Relaxed structures: VRh2Pt

Films of VRh2Pt with (100) faces were cut to different thicknesses. Each has the bulk's composition, and bare surfaces. Indices refer to the conventional cell of the ordered crystal (Ama2). On the hexagonal axes of the simpler crystal in which Rh and Pt aren't told apart, (100) is of the type {0001}. The in-plane lattice was held at the bulk's, and all atoms relaxed.

The (100) surface of VRh2Pt (Ama2), 4.3 Å film, relaxed in r2SCAN:
8
Lattice="5.4389 0.0004 0 -2.7028 4.7002 0 0 0 15.1505" pbc="T T F"
Pt 2.719 3.127 6.444
Rh 4.086 0.724 6.527
Rh 0.078 3.093 6.509
V 1.375 0.841 6.737
V 1.318 3.935 8.413
Rh 0.055 1.533 8.624
Rh 2.726 1.489 8.642
Pt -1.334 3.924 8.707

The (100) surface of VRh2Pt (Ama2), 4.3 Å film, relaxed in PBEsol:
8
Lattice="5.407 0.0001 0 -2.6872 4.673 0 0 0 15.1505" pbc="T T F"
Rh 4.065 0.722 6.538
Rh 0.069 3.086 6.519
Pt 2.697 3.106 6.458
V 1.368 0.821 6.712
V 1.322 3.904 8.438
Rh 0.052 1.523 8.613
Rh 2.705 1.493 8.632
Pt -1.321 3.904 8.692

The (100) surface of VRh2Pt (Ama2), 6.5 Å film, relaxed in r2SCAN:
12
Lattice="5.4389 0.0004 0 -2.7028 4.7002 0 0 0 17.3009" pbc="T T F"
Rh 0.108 3.073 6.52
Pt 2.722 3.126 6.455
Rh 4.088 0.69 6.556
V 1.344 0.847 6.645
Rh -0.051 1.576 8.65
Rh 2.72 1.581 8.65
Pt -1.324 3.937 8.65
V 1.387 3.872 8.65
Rh 4.088 0.69 10.745
V 1.344 0.847 10.656
Rh 0.108 3.073 10.781
Pt 2.722 3.126 10.846

The (100) surface of VRh2Pt (Ama2), 6.5 Å film, relaxed in PBEsol:
12
Lattice="5.407 0.0001 0 -2.6872 4.673 0 0 0 17.3009" pbc="T T F"
Rh 0.091 3.076 6.529
Pt 2.692 3.102 6.478
Rh 4.069 0.697 6.558
V 1.344 0.827 6.64
Rh -0.032 1.563 8.65
Rh 2.721 1.555 8.65
Pt -1.317 3.903 8.65
V 1.376 3.86 8.65
Rh 4.069 0.697 10.743
V 1.344 0.827 10.661
Rh 0.091 3.076 10.772
Pt 2.692 3.102 10.823

The (100) surface of VRh2Pt (Ama2), 8.6 Å film, relaxed in r2SCAN:
16
Lattice="5.4389 0.0004 0 -2.7028 4.7002 0 0 0 19.4514" pbc="T T F"
Pt 2.735 3.128 6.447
Rh 4.109 0.706 6.523
Rh 0.115 3.089 6.504
V 1.355 0.859 6.656
Rh 2.744 1.542 8.628
Rh -0.004 1.561 8.64
V 1.372 3.901 8.554
Pt -1.316 3.931 8.655
Rh 4.092 0.789 10.812
Rh 0.024 3.105 10.823
Pt 2.703 3.115 10.797
V 1.378 0.776 10.898
V 1.312 3.962 12.795
Rh 0.059 1.504 12.928
Rh 2.711 1.455 12.948
Pt -1.343 3.91 13.004

The (100) surface of VRh2Pt (Ama2), 8.6 Å film, relaxed in PBEsol:
16
Lattice="5.407 0.0001 0 -2.6872 4.673 0 0 0 19.4514" pbc="T T F"
Rh 4.083 0.707 6.54
Rh 0.1 3.082 6.521
Pt 2.708 3.105 6.469
V 1.349 0.842 6.652
Rh -0.001 1.549 8.644
Rh 2.728 1.53 8.636
V 1.365 3.879 8.575
Pt -1.311 3.901 8.658
Rh 4.069 0.78 10.808
Rh 0.025 3.085 10.815
Pt 2.694 3.095 10.794
V 1.368 0.771 10.877
V 1.313 3.931 12.799
Rh 0.056 1.5 12.912
Rh 2.692 1.464 12.931
Pt -1.326 3.894 12.983
